Relaxed structures: Zr3O

In Zr3O, one O atom in 6 was replaced by F, Cl or Se. All runs used one cell of 24 atoms, in which the atoms and the lattice relaxed.

Zr3O (P6322), relaxed in vdW-DF2 (VASP):
{"group": "P6_322", "cell": {"a": 5.758, "c": 5.309}, "sites": [["O", "2c", "1/3", "2/3", 0.25], ["Zr", "6g", 0, 0.3384, 0]]}

Zr3O (P6322), relaxed in HSE06 (our DFT code):
{"group": "P6_322", "cell": {"a": 5.633, "c": 5.178}, "sites": [["O", "2d", "1/3", "2/3", 0.75], ["Zr", "6g", 0, 0.3399, 0.5]]}

F substituting for O in Zr3O (P6322), 1 in 6, relaxed in r2SCAN (our DFT code):
{"group": "R32", "cell": {"a": 9.819, "c": 15.614}, "sites": [["F", "3b", 0, 0, 0.5], ["O", "6c", 0, 0, 0.1676], ["O", "9d", 0, 0.3328, 0], ["Zr", "18f", 0.1049, 0.5506, 0.252], ["Zr", "18f", 0.1056, 0.22, 0.2503], ["Zr", "18f", 0.1066, 0.2187, 0.9163]]}

F substituting for O in Zr3O (P6322), 1 in 6, relaxed in PBEsol (our DFT code):
{"group": "R32", "cell": {"a": 9.698, "c": 15.513}, "sites": [["F", "3b", 0, 0, 0.5], ["O", "6c", 0, 0, 0.1676], ["O", "9d", 0, 0.3329, 0], ["Zr", "18f", 0.1046, 0.5509, 0.252], ["Zr", "18f", 0.106, 0.2202, 0.2502], ["Zr", "18f", 0.1069, 0.2189, 0.9163]]}

F substituting for O in Zr3O (P6322), 1 in 6, relaxed in vdW-DF2 (VASP):
{"group": "R32", "cell": {"a": 10.008, "c": 15.961}, "sites": [["F", "3a", 0, 0, 0], ["O", "6c", 0, 0, 0.3323], ["O", "9e", 0, 0.3332, 0.5], ["Zr", "18f", 0.1037, 0.5513, 0.7521], ["Zr", "18f", 0.1066, 0.2206, 0.7502], ["Zr", "18f", 0.1075, 0.2191, 0.4163]]}

F substituting for O in Zr3O (P6322), 1 in 6, relaxed in HSE06 (our DFT code):
{"group": "R32", "cell": {"a": 9.793, "c": 15.556}, "sites": [["F", "3a", 0, 0, 0], ["O", "6c", 0, 0, 0.3323], ["O", "9e", 0, 0.3326, 0.5], ["Zr", "18f", 0.1045, 0.5503, 0.7522], ["Zr", "18f", 0.1055, 0.2198, 0.7504], ["Zr", "18f", 0.1066, 0.2185, 0.4163]]}

Cl substituting for O in Zr3O (P6322), 1 in 6, relaxed in r2SCAN (our DFT code):
{"group": "R32", "cell": {"a": 9.865, "c": 15.852}, "sites": [["Cl", "3a", 0, 0, 0], ["O", "6c", 0, 0, 0.3316], ["O", "9e", 0, 0.3288, 0.5], ["Zr", "18f", 0.0976, 0.5518, 0.7573], ["Zr", "18f", 0.1017, 0.2195, 0.7507], ["Zr", "18f", 0.105, 0.2161, 0.4149]]}

Cl substituting for O in Zr3O (P6322), 1 in 6, relaxed in PBEsol (our DFT code):
{"group": "R32", "cell": {"a": 9.745, "c": 15.724}, "sites": [["Cl", "3a", 0, 0, 0], ["O", "6c", 0, 0, 0.3316], ["O", "9e", 0, 0.3294, 0.5], ["Zr", "18f", 0.0977, 0.552, 0.7569], ["Zr", "18f", 0.102, 0.2199, 0.7504], ["Zr", "18f", 0.1055, 0.2166, 0.4149]]}

Cl substituting for O in Zr3O (P6322), 1 in 6, relaxed in vdW-DF2 (VASP):
{"group": "R32", "cell": {"a": 10.063, "c": 16.203}, "sites": [["Cl", "3a", 0, 0, 0], ["O", "6c", 0, 0, 0.3312], ["O", "9e", 0, 0.3285, 0.5], ["Zr", "18f", 0.0949, 0.5522, 0.7578], ["Zr", "18f", 0.1022, 0.2197, 0.7511], ["Zr", "18f", 0.1058, 0.2164, 0.4145]]}

Cl substituting for O in Zr3O (P6322), 1 in 6, relaxed in HSE06 (our DFT code):
{"group": "R32", "cell": {"a": 9.827, "c": 15.803}, "sites": [["Cl", "3a", 0, 0, 0], ["O", "6c", 0, 0, 0.3316], ["O", "9e", 0, 0.3285, 0.5], ["Zr", "18f", 0.0984, 0.5516, 0.7574], ["Zr", "18f", 0.1019, 0.2194, 0.7507], ["Zr", "18f", 0.1048, 0.2161, 0.4149]]}

Se substituting for O in Zr3O (P6322), 1 in 6, relaxed in r2SCAN (our DFT code):
{"group": "R32", "cell": {"a": 9.892, "c": 16.025}, "sites": [["O", "6c", 0, 0, 0.1693], ["O", "9d", 0, 0.3259, 0], ["Se", "3b", 0, 0, 0.5], ["Zr", "18f", 0.0916, 0.5536, 0.2614], ["Zr", "18f", 0.0986, 0.2183, 0.2517], ["Zr", "18f", 0.1027, 0.2142, 0.9134]]}

Se substituting for O in Zr3O (P6322), 1 in 6, relaxed in PBEsol (our DFT code):
{"group": "R32", "cell": {"a": 9.774, "c": 15.9}, "sites": [["O", "6c", 0, 0, 0.1695], ["O", "9d", 0, 0.3262, 0], ["Se", "3b", 0, 0, 0.5], ["Zr", "18f", 0.0907, 0.5538, 0.2612], ["Zr", "18f", 0.0985, 0.2187, 0.2514], ["Zr", "18f", 0.1031, 0.2146, 0.9132]]}

Se substituting for O in Zr3O (P6322), 1 in 6, relaxed in vdW-DF2 (VASP):
{"group": "R32", "cell": {"a": 10.085, "c": 16.395}, "sites": [["O", "6c", 0, 0, 0.3303], ["O", "9e", 0, 0.3256, 0.5], ["Se", "3a", 0, 0, 0], ["Zr", "18f", 0.0895, 0.5544, 0.7619], ["Zr", "18f", 0.0992, 0.2182, 0.7524], ["Zr", "18f", 0.1033, 0.2146, 0.4129]]}

Se substituting for O in Zr3O (P6322), 1 in 6, relaxed in HSE06 (our DFT code):
{"group": "R32", "cell": {"a": 9.856, "c": 15.981}, "sites": [["O", "6c", 0, 0, 0.3307], ["O", "9e", 0, 0.3254, 0.5], ["Se", "3a", 0, 0, 0], ["Zr", "18f", 0.0922, 0.5531, 0.7616], ["Zr", "18f", 0.0991, 0.2182, 0.7518], ["Zr", "18f", 0.1025, 0.2142, 0.4134]]}
